Tetragonal PbCl2F from first principles

PbCl2F was built from PbF3 (Fm-3m) by replacing 66.7% of the F by Cl in an ordered pattern.

Our DFT code relaxed the cell in HSE06, with our DFT code's soft PAW datasets, plane waves to 420 eV, Gaussian smearing of 0.1 eV. That geometry also served for MS2 (VASP). A copy was also relaxed with r2SCAN (our DFT code) and the machine-learned potential PET-MAD-S 1.6.

Computing times, on virtual CPUs of a shared AMD EPYC server
Method | k-points | One run
HSE06 (our DFT code) | 8×8×8 | 36 s on 16 CPUs
HSE06 (VASP) | 3×3×3 | not given
r2SCAN (our DFT code) | 8×8×8 | 88 s on 1 CPU
MS2 (VASP) | 8×8×8 | not given
HISS (our DFT code) | 3×3×3 | 59 s on 1 CPU
PET-MAD-S 1.6 | n/a | under 1 s on 1 CPU
One run is the wall time to compute the 8-atom cell from scratch, at fixed geometry with those k-points, plus any analysis of its bands, orbitals and charges, which differs between methods. Semilocal runs correct the energies, forces and stresses of HSE06 (VASP) and HISS (our DFT code) for a coarse k-mesh, and a single run's time leaves them out.

A machine-learned potential finds that this structure, once disturbed, distorts and gains at least 35 meV per atom. Spin-orbit coupling is left out of the properties listed below, though the crystal holds Pb.

The crystal is tetragonal, I4/mmm (No. 139), with a = 7.623 Å, c = 8.987 Å. Its sites are F 4e (0, 0, 0.237); Cl 8h (0.232, 0.232, 0); Pb 2a (0, 0, 0), 2b (0, 0, 1/2). Pb has 4 Cl at 2.50 to 2.89 and 2 F at 2.13 to 2.36 Å.

Property | Method and value
Band gap (eV) | HSE06 gives 1.62, r2SCAN gives 0.96, MS2 gives 1.07
Formation energy (eV/atom) | HSE06 gives −1.261, r2SCAN gives −1.391, PET-MAD-S 1.6 gives −1.405
Volume per atom (Å³) | HSE06 gives 32.64, r2SCAN gives 32.41, PET-MAD-S 1.6 gives 32.80
Harmonic-mean electron mass (m_e) | r2SCAN gives 0.283
Harmonic-mean hole mass (m_e) | r2SCAN gives 0.55

In HSE06 the gap is indirect. Local-orbital vdW-DF in the program SIESTA disagrees on the band gap, giving 0.20 eV. PBEsol in our DFT code disagrees on the band gap, giving 0.45 eV.

At 0 K, PBEsol in our DFT code finds it unstable, with imaginary vibration at the zone centre (down to 44i cm⁻¹).